Relaxed structures: In2Si2O7

Shear strain was applied to In2Si2O7 between [001] and [110]. The strain is the decrease of the right angle between them, in hundredths of a radian. Only the atoms relaxed in the strained cells.

In2Si2O7 (Fd-3m), relaxed in HSE06 (VASP):
{"group": "Fd-3m", "origin": 2, "cell": {"a": 9.416}, "sites": [["In", "16d", 0, 0, 0.5], ["O", "8b", 0.125, 0.125, 0.625], ["O", "48f", 0.0712, 0.375, 0.375], ["Si", "16c", 0, 0, 0]]}

In2Si2O7 (Fd-3m), +1.8% shear strain between [001] and [110], relaxed in HSE06 (VASP):
{"group": "C2/m", "cell": {"a": 11.434, "b": 6.658, "c": 6.658, "beta": 124.58}, "sites": [["In", "2a", 0, 0, 0], ["In", "2c", 0, 0, 0.5], ["In", "4f", 0.25, 0.25, 0.5], ["O", "4i", 0.0712, 0.5, 0.3209], ["O", "4i", 0.125, 0, 0.3727], ["O", "4i", 0.1789, 0, 0.9306], ["O", "8j", 0.1245, 0.3045, 0.0692], ["O", "8j", 0.1255, 0.3031, 0.6779], ["Si", "2b", 0, 0.5, 0], ["Si", "2d", 0, 0.5, 0.5], ["Si", "4e", 0.25, 0.25, 0]]}

In2Si2O7 (Fd-3m), +1.8% shear strain between [001] and [110], relaxed in PBEsol (VASP):
{"group": "C2/m", "cell": {"a": 11.481, "b": 6.685, "c": 6.685, "beta": 124.58}, "sites": [["In", "2a", 0, 0, 0], ["In", "2c", 0, 0, 0.5], ["In", "4f", 0.25, 0.25, 0.5], ["O", "4i", 0.0715, 0.5, 0.3211], ["O", "4i", 0.125, 0, 0.3726], ["O", "4i", 0.1787, 0, 0.9303], ["O", "8j", 0.1245, 0.3042, 0.0696], ["O", "8j", 0.1255, 0.3029, 0.6778], ["Si", "2b", 0, 0.5, 0], ["Si", "2d", 0, 0.5, 0.5], ["Si", "4e", 0.25, 0.25, 0]]}

In2Si2O7 (Fd-3m), +1.8% shear strain between [001] and [110], relaxed in r2SCAN (VASP):
{"group": "C2/m", "cell": {"a": 11.466, "b": 6.676, "c": 6.677, "beta": 124.58}, "sites": [["In", "2a", 0, 0, 0], ["In", "2c", 0, 0, 0.5], ["In", "4f", 0.25, 0.25, 0.5], ["O", "4i", 0.071, 0.5, 0.3207], ["O", "4i", 0.125, 0, 0.3726], ["O", "4i", 0.1791, 0, 0.9308], ["O", "8j", 0.1245, 0.3047, 0.0691], ["O", "8j", 0.1255, 0.3034, 0.6782], ["Si", "2b", 0, 0.5, 0], ["Si", "2d", 0, 0.5, 0.5], ["Si", "4e", 0.25, 0.25, 0]]}

In2Si2O7 (Fd-3m), +3.6% shear strain between [001] and [110], relaxed in HSE06 (VASP):
{"group": "C2/m", "cell": {"a": 11.337, "b": 6.658, "c": 6.659, "beta": 123.88}, "sites": [["In", "2a", 0, 0, 0], ["In", "2c", 0, 0, 0.5], ["In", "4f", 0.25, 0.25, 0.5], ["O", "4i", 0.0714, 0.5, 0.3208], ["O", "4i", 0.1249, 0, 0.3703], ["O", "4i", 0.1791, 0, 0.9326], ["O", "8j", 0.1239, 0.3051, 0.0672], ["O", "8j", 0.1259, 0.3024, 0.6771], ["Si", "2b", 0, 0.5, 0], ["Si", "2d", 0, 0.5, 0.5], ["Si", "4e", 0.25, 0.25, 0]]}

In2Si2O7 (Fd-3m), +3.6% shear strain between [001] and [110], relaxed in PBEsol (VASP):
{"group": "C2/m", "cell": {"a": 11.383, "b": 6.685, "c": 6.686, "beta": 123.88}, "sites": [["In", "2a", 0, 0, 0], ["In", "2c", 0, 0, 0.5], ["In", "4f", 0.25, 0.25, 0.5], ["O", "4i", 0.0717, 0.5, 0.3209], ["O", "4i", 0.125, 0, 0.3702], ["O", "4i", 0.1789, 0, 0.9322], ["O", "8j", 0.1239, 0.3048, 0.0677], ["O", "8j", 0.1259, 0.3022, 0.677], ["Si", "2b", 0, 0.5, 0], ["Si", "2d", 0, 0.5, 0.5], ["Si", "4e", 0.25, 0.25, 0]]}

In2Si2O7 (Fd-3m), +3.6% shear strain between [001] and [110], relaxed in r2SCAN (VASP):
{"group": "C2/m", "cell": {"a": 11.368, "b": 6.676, "c": 6.677, "beta": 123.88}, "sites": [["In", "2a", 0, 0, 0], ["In", "2c", 0, 0, 0.5], ["In", "4f", 0.25, 0.25, 0.5], ["O", "4i", 0.0712, 0.5, 0.3206], ["O", "4i", 0.125, 0, 0.3702], ["O", "4i", 0.1793, 0, 0.9326], ["O", "8j", 0.1239, 0.3053, 0.0672], ["O", "8j", 0.1258, 0.3026, 0.6774], ["Si", "2b", 0, 0.5, 0], ["Si", "2d", 0, 0.5, 0.5], ["Si", "4e", 0.25, 0.25, 0]]}

In2Si2O7 (Fd-3m), +5.4% shear strain between [001] and [110], relaxed in HSE06 (VASP):
{"group": "C2/m", "cell": {"a": 11.239, "b": 6.658, "c": 6.661, "beta": 123.19}, "sites": [["In", "2a", 0, 0, 0], ["In", "2c", 0, 0, 0.5], ["In", "4f", 0.25, 0.25, 0.5], ["O", "4i", 0.0717, 0.5, 0.3208], ["O", "4i", 0.1249, 0, 0.368], ["O", "4i", 0.1794, 0, 0.9346], ["O", "8j", 0.1233, 0.3057, 0.0653], ["O", "8j", 0.1262, 0.3016, 0.6762], ["Si", "2b", 0, 0.5, 0], ["Si", "2d", 0, 0.5, 0.5], ["Si", "4e", 0.25, 0.25, 0]]}

In2Si2O7 (Fd-3m), +5.4% shear strain between [001] and [110], relaxed in PBEsol (VASP):
{"group": "C2/m", "cell": {"a": 11.285, "b": 6.685, "c": 6.688, "beta": 123.19}, "sites": [["In", "2a", 0, 0, 0], ["In", "2c", 0, 0, 0.5], ["In", "4f", 0.25, 0.25, 0.5], ["O", "4i", 0.072, 0.5, 0.3209], ["O", "4i", 0.1249, 0, 0.3678], ["O", "4i", 0.1792, 0, 0.9341], ["O", "8j", 0.1233, 0.3053, 0.0659], ["O", "8j", 0.1262, 0.3015, 0.6763], ["Si", "2b", 0, 0.5, 0], ["Si", "2d", 0, 0.5, 0.5], ["Si", "4e", 0.25, 0.25, 0]]}

In2Si2O7 (Fd-3m), +5.4% shear strain between [001] and [110], relaxed in r2SCAN (VASP):
{"group": "C2/m", "cell": {"a": 11.27, "b": 6.676, "c": 6.679, "beta": 123.19}, "sites": [["In", "2a", 0, 0, 0], ["In", "2c", 0, 0, 0.5], ["In", "4f", 0.25, 0.25, 0.5], ["O", "4i", 0.0715, 0.5, 0.3206], ["O", "4i", 0.1249, 0, 0.3677], ["O", "4i", 0.1796, 0, 0.9346], ["O", "8j", 0.1233, 0.3058, 0.0653], ["O", "8j", 0.1261, 0.3019, 0.6765], ["Si", "2b", 0, 0.5, 0], ["Si", "2d", 0, 0.5, 0.5], ["Si", "4e", 0.25, 0.25, 0]]}
